Relaxed structures: SrCaTi2O6

In SrCaTi2O6, every Ca atom was replaced by Mg, Ba or Pb. Each began in the structure of SrCaTi2O6, and the atoms and the lattice relaxed within its symmetry.

SrPbTi2O6 (I-42m), unstable to distortion according to a learned potential, relaxed in PBEsol (VASP):
{"group": "I-42m", "cell": {"a": 5.518, "c": 7.84}, "sites": [["O", "4c", 0, 0.5, 0], ["O", "8i", 0.2294, 0.2294, 0.7505], ["Pb", "2b", 0, 0, 0.5], ["Sr", "2a", 0, 0, 0], ["Ti", "4d", 0, 0.5, 0.25]]}

SrPbTi2O6 (I-42m), held on the lattice of SrCaTi2O6, relaxed in PBEsol (VASP):
{"group": "I-42m", "cell": {"a": 5.413, "c": 7.814}, "sites": [["O", "4c", 0, 0.5, 0], ["O", "8i", 0.2213, 0.2213, 0.7512], ["Pb", "2b", 0, 0, 0.5], ["Sr", "2a", 0, 0, 0], ["Ti", "4d", 0, 0.5, 0.25]]}
